Relaxed structures: MgCu2Zn4

In MgCu2Zn4, one Mg atom in 4 was replaced by Mn, Ga or In. All runs used one cell of 28 atoms, in which the atoms and the lattice relaxed.

MgCu2Zn4 (I4/mmm), relaxed in PBEsol (our DFT code):
{"group": "I4/mmm", "cell": {"a": 6.342, "c": 4.886}, "sites": [["Cu", "4d", 0, 0.5, 0.25], ["Mg", "2a", 0, 0, 0], ["Zn", "8h", 0.1958, 0.1958, 0.5]]}

MgCu2Zn4 (I4/mmm), relaxed in vdW-DF3-opt1 (Quantum ESPRESSO):
{"group": "I4/mmm", "cell": {"a": 6.339, "c": 4.877}, "sites": [["Cu", "4d", 0, 0.5, 0.25], ["Mg", "2a", 0, 0, 0], ["Zn", "8h", 0.1959, 0.1959, 0.5]]}

MgCu2Zn4 (I4/mmm), relaxed in r2SCAN+rVV10 (our DFT code):
{"group": "I4/mmm", "cell": {"a": 6.336, "c": 4.889}, "sites": [["Cu", "4d", 0, 0.5, 0.25], ["Mg", "2a", 0, 0, 0], ["Zn", "8h", 0.1956, 0.1956, 0.5]]}

Mn substituting for Mg in MgCu2Zn4 (I4/mmm), 1 in 4, spin-polarized, relaxed in r2SCAN (our DFT code):
{"group": "I4/mmm", "cell": {"a": 8.957, "c": 9.806}, "sites": [["Cu", "16m", 0.2484, 0.2484, 0.3747], ["Mg", "2b", 0, 0, 0.5], ["Mg", "4d", 0, 0.5, 0.25], ["Mn", "2a", 0, 0, 0], ["Zn", "8i", 0, 0.2948, 0], ["Zn", "8j", 0, 0.3086, 0.5], ["Zn", "16n", 0, 0.1951, 0.2483]]}

Mn substituting for Mg in MgCu2Zn4 (I4/mmm), 1 in 4, spin-polarized, relaxed in PBEsol (our DFT code):
{"group": "I4/mmm", "cell": {"a": 8.903, "c": 9.765}, "sites": [["Cu", "16m", 0.248, 0.248, 0.3747], ["Mg", "2b", 0, 0, 0.5], ["Mg", "4d", 0, 0.5, 0.25], ["Mn", "2a", 0, 0, 0], ["Zn", "8i", 0, 0.2908, 0], ["Zn", "8j", 0, 0.3099, 0.5], ["Zn", "16n", 0, 0.1951, 0.2477]]}

Mn substituting for Mg in MgCu2Zn4 (I4/mmm), 1 in 4, spin-polarized, relaxed in r2SCAN+rVV10 (our DFT code):
{"group": "I4/mmm", "cell": {"a": 8.916, "c": 9.766}, "sites": [["Cu", "16m", 0.2484, 0.2484, 0.3747], ["Mg", "2b", 0, 0, 0.5], ["Mg", "4d", 0, 0.5, 0.25], ["Mn", "2a", 0, 0, 0], ["Zn", "8i", 0, 0.2947, 0], ["Zn", "8j", 0, 0.3085, 0.5], ["Zn", "16n", 0, 0.1951, 0.2482]]}

Ga substituting for Mg in MgCu2Zn4 (I4/mmm), 1 in 4, relaxed in r2SCAN (our DFT code):
{"group": "I4/mmm", "cell": {"a": 8.994, "c": 9.828}, "sites": [["Cu", "16m", 0.2457, 0.2457, 0.3745], ["Ga", "2a", 0, 0, 0], ["Mg", "2b", 0, 0, 0.5], ["Mg", "4d", 0, 0.5, 0.25], ["Zn", "8i", 0, 0.294, 0], ["Zn", "8j", 0, 0.3105, 0.5], ["Zn", "16n", 0, 0.1958, 0.2494]]}

Ga substituting for Mg in MgCu2Zn4 (I4/mmm), 1 in 4, relaxed in PBEsol (our DFT code):
{"group": "I4/mmm", "cell": {"a": 8.961, "c": 9.786}, "sites": [["Cu", "16m", 0.2463, 0.2463, 0.3746], ["Ga", "2a", 0, 0, 0], ["Mg", "2b", 0, 0, 0.5], ["Mg", "4d", 0, 0.5, 0.25], ["Zn", "8i", 0, 0.2939, 0], ["Zn", "8j", 0, 0.3101, 0.5], ["Zn", "16n", 0, 0.1961, 0.2498]]}

Ga substituting for Mg in MgCu2Zn4 (I4/mmm), 1 in 4, relaxed in r2SCAN+rVV10 (our DFT code):
{"group": "I4/mmm", "cell": {"a": 8.952, "c": 9.789}, "sites": [["Cu", "16m", 0.2458, 0.2458, 0.3745], ["Ga", "2a", 0, 0, 0], ["Mg", "2b", 0, 0, 0.5], ["Mg", "4d", 0, 0.5, 0.25], ["Zn", "8i", 0, 0.2938, 0], ["Zn", "8j", 0, 0.3105, 0.5], ["Zn", "16n", 0, 0.1958, 0.2494]]}

In substituting for Mg in MgCu2Zn4 (I4/mmm), 1 in 4, relaxed in r2SCAN (our DFT code):
{"group": "I4/mmm", "cell": {"a": 9.056, "c": 9.805}, "sites": [["Cu", "16m", 0.2461, 0.2461, 0.3747], ["In", "2a", 0, 0, 0], ["Mg", "2b", 0, 0, 0.5], ["Mg", "4d", 0, 0.5, 0.25], ["Zn", "8i", 0, 0.3064, 0], ["Zn", "8j", 0, 0.3046, 0.5], ["Zn", "16n", 0, 0.1964, 0.2493]]}

In substituting for Mg in MgCu2Zn4 (I4/mmm), 1 in 4, relaxed in PBEsol (our DFT code):
{"group": "I4/mmm", "cell": {"a": 9.022, "c": 9.765}, "sites": [["Cu", "16m", 0.2464, 0.2464, 0.3747], ["In", "2a", 0, 0, 0], ["Mg", "2b", 0, 0, 0.5], ["Mg", "4d", 0, 0.5, 0.25], ["Zn", "8i", 0, 0.3059, 0], ["Zn", "8j", 0, 0.3044, 0.5], ["Zn", "16n", 0, 0.1967, 0.2495]]}

In substituting for Mg in MgCu2Zn4 (I4/mmm), 1 in 4, relaxed in vdW-DF3-opt1 (Quantum ESPRESSO):
{"group": "I4/mmm", "cell": {"a": 9.022, "c": 9.749}, "sites": [["Cu", "16m", 0.2464, 0.2464, 0.3747], ["In", "2a", 0, 0, 0], ["Mg", "2b", 0, 0, 0.5], ["Mg", "4d", 0, 0.5, 0.25], ["Zn", "8i", 0, 0.3064, 0], ["Zn", "8j", 0, 0.304, 0.5], ["Zn", "16n", 0, 0.1971, 0.2497]]}

In substituting for Mg in MgCu2Zn4 (I4/mmm), 1 in 4, relaxed in r2SCAN+rVV10 (our DFT code):
{"group": "I4/mmm", "cell": {"a": 9.012, "c": 9.767}, "sites": [["Cu", "16m", 0.2463, 0.2463, 0.3747], ["In", "2a", 0, 0, 0], ["Mg", "2b", 0, 0, 0.5], ["Mg", "4d", 0, 0.5, 0.25], ["Zn", "8i", 0, 0.3063, 0], ["Zn", "8j", 0, 0.3045, 0.5], ["Zn", "16n", 0, 0.1964, 0.2493]]}
